Monoclinic Fe2MnPtB4 from first principles

This crystal was built from Fe2CoNiB4 (Pm; itself made from FeB by substitution) by replacing Ni by Pt, then replacing Co by Mn.

The geometry is from PBEsol (VASP, 520 eV cutoff) under symmetry constraints. Single-point runs followed with SCAN (VASP). Values from the machine-learned potential MACE-MPA-0 follow a separate relaxation.

Computing times, on virtual CPUs of a shared server
Method | k-points | One run
PBEsol (VASP) | 9×11×7 | 3.1 min on 8 CPUs
SCAN (VASP) | 9×11×7 | 20 min on 12 CPUs
MACE-MPA-0 | n/a | under 1 s on 1 CPU
One run is the wall time to compute the 8-atom cell from scratch, at fixed geometry with those k-points, plus any analysis of its bands, orbitals and charges, which differs between methods.

The density of states is a broadened average over interpolated bands, and can be 20% or more from the value at the Fermi level itself. The formation energy's elemental references include antiferromagnetic fcc Mn. The spins were started parallel, and another order may lie lower.

Property | Method and value
Formation energy (eV/atom) | PBEsol gives −0.320, MACE-MPA-0 gives −0.231
Spin moment per atom (μB) | PBEsol gives 0.44, SCAN gives 0.68
Volume per atom (Å³) | PBEsol gives 8.53, MACE-MPA-0 gives 8.63
Bulk modulus (GPa) | MACE-MPA-0 gives 252
Density of states at E_F (states/eV per atom) | PBEsol gives 0.57, SCAN gives 0.48

It has no band gap in PBEsol, and the states at the Fermi level are mainly Fe d and Mn d.

At 0 K, MACE-MPA-0 finds no imaginary vibration in a supercell of 32 atoms.

data_Fe2MnPtB4
_symmetry_space_group_name_H-M 'Pm'
_symmetry_Int_Tables_number 6
_cell_length_a 4.003
_cell_length_b 3.024
_cell_length_c 5.638
_cell_angle_alpha 90
_cell_angle_beta 91.74
_cell_angle_gamma 90
loop_
_atom_site_label
_atom_site_fract_x
_atom_site_fract_y
_atom_site_fract_z
B1 0.8737 0.5 0.0441
B2 0.1213 0 0.9815
B3 0.3926 0 0.4508
B4 0.6167 0.5 0.5194
Fe1 0.3821 0.5 0.1771
Fe2 0.6218 0 0.8445
Mn1 0.878 0 0.3078
Pt1 0.1138 0.5 0.6749